Crystal record: W2Co5Ir5 (Pmmm)

This crystal was modelled from WIr5 (Cmmm) by making a 1 + 1 superlattice of Ir and Co (100) planes.

Method
VASP relaxed the cell in PBEsol, with PBE PAW potentials (Co, W_sv, Ir), a 450 eV cutoff, Gaussian smearing of 0.1 eV. That geometry also served for r2SCAN (VASP) and OFR2 (VASP). A copy was also relaxed with the machine-learned potential SevenNet-0.

Computing times, on virtual CPUs of a shared AMD EPYC server
Method | k-points | One run
PBEsol (VASP) | 8×8×3 | not given
r2SCAN (VASP) | 8×8×3 | not given
OFR2 (VASP) | 8×8×3 | not given
SevenNet-0 | n/a | under 1 s on 1 CPU
PBEsol+DMFT (w2dynamics) | 10×10×4 | 21 min on 16 CPUs
One run is the wall time to compute the 12-atom cell from scratch, at fixed geometry with those k-points, plus any analysis of its bands, orbitals and charges, which differs between methods. DMFT's k-points and times are for primitive cells, which can have fewer atoms, and one run covers its bands and all the iterations of its loop.

OFR2 is an orbital-free form of r2SCAN, made for metals, which takes the density's Laplacian in place of the kinetic energy density. The density of states is a broadened average over interpolated bands, and can be 20% or more from the value at the Fermi level itself. The spins were started parallel, and another order may lie lower.

Structure
The crystal is orthorhombic, Pmmm (No. 47), with a = 3.648 Å, b = 3.757 Å, c = 11.112 Å. Its sites are W 1a (0, 0, 0), 1d (1/2, 0, 1/2); Co 1g (0, 1/2, 1/2), 2q (0, 0, 0.3438), 2r (0, 1/2, 0.1687); Ir 1f (1/2, 1/2, 0), 2s (1/2, 0, 0.1696), 2t (1/2, 1/2, 0.3348).

Properties
Property | Method and value
Formation energy (eV/atom) | PBEsol gives −0.105, SevenNet-0 gives −0.115
Spin moment per atom (μB) | PBEsol gives 0.08, r2SCAN gives 0.44, OFR2 gives 0.15
Volume per atom (Å³) | PBEsol gives 12.69, SevenNet-0 gives 13.22
Bulk modulus (GPa) | SevenNet-0 gives 272
Density of states within 0.4 eV of E_F (states/eV per atom) | PBEsol gives 1.04, r2SCAN gives 0.90, OFR2 gives 0.96

It has no band gap in PBEsol, and the states at the Fermi level are mainly Co d and Ir d. Dynamical mean-field theory (PBEsol+DMFT in w2dynamics; U = 7.3 eV and J = 0.88 eV on Co d) describes the paramagnet at 600 K. Such results depend on U and J. The paramagnet is a Fermi liquid. It has a mass enhancement of 1.4 and no large unscreened d moment.

Stability
At 0 K, SevenNet-0 finds no imaginary vibration in a supercell of 48 atoms.